Monoclinic Co5Al3O9F from first principles

The starting structure is that of Cd5B3O9F (Cm), with Cd replaced by Co, and B replaced by Al.

Method
VASP relaxed the atoms and the lattice in PBE+U, with PBE PAW potentials (O, F, Al, Co), a 520 eV cutoff, Gaussian smearing of 0.05 eV, U = 3.32 eV on Co d and 3×3×8 k-points along the computed cell's own vectors. r2SCAN was run once at that geometry, with no U, from the same starting spins. The spins are collinear and spin–orbit coupling is left out, so no moment has an orbital part. An atom's moment is the part within a sphere round it, so the atoms' moments needn't add up to the cell's. In a test, such moments on V to Ni lay typically 0.2 to 0.4 μB from measured ordered moments. In a test, a search of spin orders like the one below ended with antiparallel spins for three in four known antiferromagnets, and with parallel ones for seven in eight ferromagnets.

Computing times, on virtual CPUs of a shared Intel Xeon server
Method | k-points | Work | Runs | Total CPU time
PBE+U (VASP) | 3×3×8 | 1 cell of 18 atoms, relaxed | 23 | 26 h
r2SCAN (VASP) | 3×3×8 | 1 cell of 18 atoms, fixed geometry | 1 | 2.8 h
A total includes any relaxation, mostly from another method's geometry, and further runs for band edges, spin states, other properties or references, whose cells and meshes can differ.

A machine-learned potential finds that the relaxed structure, once disturbed, distorts and gains about 24 meV per atom or more. The atoms moved far, or the cell changed much in shape, as it relaxed. So its bonds may not be those of the starting structure. The PBE+U formation energy is against the pure elements, each relaxed by the same method but with no U on Co. It includes the fitted corrections of Wang et al. (2021) that the Materials Project uses: −0.687 eV for each O, −0.462 eV for each F and −1.638 eV for each Co. In a test on known compounds, such values lay typically 0.05 eV per atom from measured enthalpies, and over 0.18 in one case of ten. It doesn't show whether the crystal is stable against other compounds.

Results
Net spin moment of the 18-atom cell: PBE+U gives 3.00 μB, r2SCAN gives 3.00 μB
Formation energy: PBE+U gives −2.176 eV/atom
Volume: PBE+U gives 11.90 Å³ per atom

In PBE+U the state given has antiparallel spins that don't cancel, and a gap at the computed k-points. Its spins started with sizes of 4 μB on Co. The crystal was first relaxed from a start with parallel spins, and two other patterns of signs were then tried at that geometry. The lower lay 5 meV per atom of Co below the first state, so it was relaxed in its turn and is the one given. The first had parallel spins, with a net moment of 15.00 μB for this cell. So small a difference leaves the true order open. The relaxation kept the symmetry of the atoms and their starting spins. Any distortions of under 0.02 Å were then averaged out. The crystal started in the space group Cm and ended in Pm. That change may belong to this one state at 0 K, and need not be seen in a sample.

Structure
The crystal is monoclinic, Pm (No. 6), with a = 7.930 Å, b = 3.039 Å, c = 9.586 Å, β = 112.0°. These and the sites are of the conventional cell, and the computed one has 18 atoms.

Element | Site | Position | Spin moment in PBE+U (μB) | Spin moment in r2SCAN (μB)
O | 1a | 0.1057, 0, 0.5549 | 0.00 | −0.01
O | 1a | 0.5723, 0, 0.4662 | 0.00 | 0.01
O | 1b | 0.2350, 1/2, 0.8346 | 0.00 | 0.00
O | 1b | 0.4335, 1/2, 0.1810 | 0.00 | 0.00
O | 1b | 0.8228, 1/2, 0.3311 | 0.10 | 0.13
O | 1b | 0.5143, 1/2, 0.7042 | −0.03 | −0.04
O | 1a | 0.5534, 0, 0.9784 | 0.01 | 0.01
O | 1b | 0.1983, 1/2, 0.3389 | −0.09 | −0.12
O | 1b | 0.8488, 1/2, 0.7075 | 0.13 | 0.16
F | 1a | 0.9243, 0, 0.9656 | 0.08 | 0.10
Al | 1b | 0.0551, 1/2, 0.4395 | 0.00 | 0.00
Al | 1b | 0.6241, 1/2, 0.5706 | 0.00 | 0.00
Al | 1b | 0.4371, 1/2, 0.9991 | 0.00 | 0.00
Co | 1b | 0.7509, 1/2, 0.8889 | 2.72 | 2.66
Co | 1a | 0.0281, 0, 0.7558 | 2.74 | 2.70
Co | 1a | 0.3081, 0, 0.2774 | −2.72 | −2.67
Co | 1a | 0.3569, 0, 0.7236 | −2.70 | −2.65
Co | 1a | 0.6590, 0, 0.2828 | 2.70 | 2.66